Relaxed structures: In

The outermost plane of In on both faces of a (001) film of In was replaced by Al, Ga or Au. The film has 4 atoms in its cell. They relaxed, at the in-plane lattice that an earlier step gave it.

A (001) film of In, about 9 Å thick, relaxed in PBEsol (VASP):
4
Lattice="3.4414 0 0 0 3.4414 0 0 0 19.4767" pbc="T T F"
In 1.721 1.721 6.463
In 0 0 8.656
In 1.721 1.721 10.82
In 0 0 13.014

A (001) film of In, about 9 Å thick, with Al for the outermost In, relaxed in PBEsol (VASP):
4
Lattice="3.4414 0 0 0 3.4414 0 0 0 19.5432" pbc="T T F"
Al 1.721 1.721 7.081
In 0 0 8.779
In 1.721 1.721 10.764
Al 0 0 12.462

A (001) film of In, about 9 Å thick, with Ga for the outermost In, relaxed in PBEsol (VASP):
4
Lattice="3.4414 0 0 0 3.4414 0 0 0 19.5432" pbc="T T F"
Ga 1.721 1.721 7.067
In 0 0 8.779
In 1.721 1.721 10.764
Ga 0 0 12.476

A (001) film of In, about 9 Å thick, with Au for the outermost In, relaxed in PBEsol (VASP):
4
Lattice="3.4414 0 0 0 3.4414 0 0 0 19.5432" pbc="T T F"
Au 1.721 1.721 7.272
In 0 0 8.602
In 1.721 1.721 10.941
Au 0 0 12.271
